Crystal record: Nb4Ga4BiSb3 (I4mm)

Nb4Ga4BiSb3 was derived from NbSiSb (P4/nmm) by replacing 25% of the Sb by Bi in an ordered pattern, then replacing Si by Ga.

r2SCAN: meta-GGA DFT (VASP), gave the structure
PBEsol: plane-wave DFT (VASP), relaxed for itself
PET-OMat-S: machine-learned potential, relaxed for itself

Computing times, on virtual CPUs of a shared Intel Xeon server
Method | k-points | One run
r2SCAN (VASP) | 6×6×6 | 3.8 min on 4 CPUs
PBEsol (VASP) | 6×6×6 | 3.5 min on 2 CPUs
PET-OMat-S | n/a | under 1 s on 1 CPU
One run is the wall time to compute the 12-atom cell from scratch, at fixed geometry with those k-points, plus any analysis of its bands, orbitals and charges, which differs between methods.

The density of states is a broadened average over interpolated bands, and can be 20% or more from the value at the Fermi level itself.

data_Nb4Ga4BiSb3
_symmetry_space_group_name_H-M 'I4mm'
_symmetry_Int_Tables_number 107
_cell_length_a 5.292
_cell_length_b 5.292
_cell_length_c 16.788
_cell_angle_alpha 90
_cell_angle_beta 90
_cell_angle_gamma 90
loop_
_atom_site_label
_atom_site_fract_x
_atom_site_fract_y
_atom_site_fract_z
Ga1 0.2499 0.2499 0.2502
Nb1 0 0 0.8757
Nb2 0 0 0.3771
Nb3 0 0.5 0.1244
Bi1 0 0 0.0593
Sb1 0 0 0.5608
Sb2 0 0.5 0.4388

Method | Formation energy (eV/atom) | Volume per atom (Å³) | Bulk modulus (GPa) | Density of states within 0.4 eV of E_F (states/eV per atom)
r2SCAN | −0.247 | 19.59 | n/a | 0.46
PBEsol | −0.260 | 19.11 | n/a | 0.50
PET-OMat-S | −0.182 | 19.95 | 110 | n/a

It has no band gap in r2SCAN, and the states at the Fermi level are mainly Nb d.

At 0 K, PET-OMat-S finds no imaginary vibration in a supercell of 48 atoms.